Relaxed structures: In2SeS

In In2SeS, every In atom was replaced by Al or Ga. Each began in the structure of In2SeS, and the atoms and the lattice relaxed within its symmetry.

In2SeS (Pmn21), relaxed in r2SCAN (our DFT code):
{"group": "Pmn2_1", "cell": {"a": 4.051, "b": 4.801, "c": 10.846}, "sites": [["In", "2a", 0, 0.6457, 0.8794], ["In", "2a", 0, 0.883, 0.1166], ["S", "2a", 0, 0.7975, 0.6563], ["Se", "2a", 0, 0.7093, 0.3477]]}

In2SeS (Pmn21), relaxed in r2SCAN+D3(BJ) (our DFT code):
{"group": "Pmn2_1", "cell": {"a": 4.04, "b": 4.593, "c": 10.872}, "sites": [["In", "2a", 0, 0.6474, 0.8797], ["In", "2a", 0, 0.8839, 0.1166], ["S", "2a", 0, 0.7781, 0.6541], ["Se", "2a", 0, 0.7274, 0.3496]]}

In2SeS (Pmn21), relaxed in SCAN+rVV10 (VASP):
{"group": "Pmn2_1", "cell": {"a": 4.027, "b": 4.627, "c": 10.831}, "sites": [["In", "2a", 0, 0.6484, 0.8804], ["In", "2a", 0, 0.8845, 0.1161], ["S", "2a", 0, 0.7805, 0.6544], ["Se", "2a", 0, 0.723, 0.349]]}

In2SeS (Pmn21), relaxed in LDA (CP2K) (doubtful: it relaxed to a cell whose proportions differ from the given one's by over 8%):
{"group": "Pmn2_1", "cell": {"a": 4.013, "b": 4.354, "c": 10.831}, "sites": [["In", "2a", 0, 0.6588, 0.8783], ["In", "2a", 0, 0.8768, 0.118], ["S", "2a", 0, 0.7577, 0.6496], ["Se", "2a", 0, 0.7458, 0.354]]}

Al2SeS (Pmn21), relaxed in r2SCAN (our DFT code):
{"group": "Pmn2_1", "cell": {"a": 3.726, "b": 5.719, "c": 9.339}, "sites": [["Al", "2a", 0, 0.6822, 0.8675], ["Al", "2a", 0, 0.843, 0.1263], ["S", "2a", 0, 0.9285, 0.6714], ["Se", "2a", 0, 0.5808, 0.3347]]}

Al2SeS (Pmn21), relaxed in PBEsol (VASP):
{"group": "Pmn2_1", "cell": {"a": 3.698, "b": 5.561, "c": 9.449}, "sites": [["Al", "2a", 0, 0.6793, 0.8689], ["Al", "2a", 0, 0.8466, 0.125], ["S", "2a", 0, 0.9133, 0.6674], ["Se", "2a", 0, 0.5968, 0.3387]]}

Al2SeS (Pmn21), relaxed in r2SCAN+D3(BJ) (our DFT code):
{"group": "Pmn2_1", "cell": {"a": 3.708, "b": 5.605, "c": 9.354}, "sites": [["Al", "2a", 0, 0.6784, 0.8687], ["Al", "2a", 0, 0.8472, 0.1253], ["S", "2a", 0, 0.919, 0.6693], ["Se", "2a", 0, 0.5904, 0.3367]]}

Al2SeS (Pmn21), relaxed in SCAN+rVV10 (VASP):
{"group": "Pmn2_1", "cell": {"a": 3.706, "b": 5.561, "c": 9.4}, "sites": [["Al", "2a", 0, 0.6776, 0.8693], ["Al", "2a", 0, 0.8489, 0.1249], ["S", "2a", 0, 0.9155, 0.669], ["Se", "2a", 0, 0.5935, 0.3367]]}

Ga2SeS (Pmn21), relaxed in r2SCAN (our DFT code) (doubtful: two programs disagree under PBEsol):
{"group": "Pmn2_1", "cell": {"a": 3.748, "b": 5.692, "c": 9.207}, "sites": [["Ga", "2a", 0, 0.689, 0.8708], ["Ga", "2a", 0, 0.8333, 0.1223], ["S", "2a", 0, 0.9317, 0.6677], ["Se", "2a", 0, 0.5783, 0.3392]]}

Ga2SeS (Pmn21), relaxed in PBEsol (VASP) (doubtful: two programs disagree under PBEsol):
{"group": "Pmn2_1", "cell": {"a": 3.722, "b": 5.428, "c": 9.379}, "sites": [["Ga", "2a", 0, 0.6845, 0.8736], ["Ga", "2a", 0, 0.8394, 0.1201], ["S", "2a", 0, 0.91, 0.664], ["Se", "2a", 0, 0.6002, 0.3423]]}
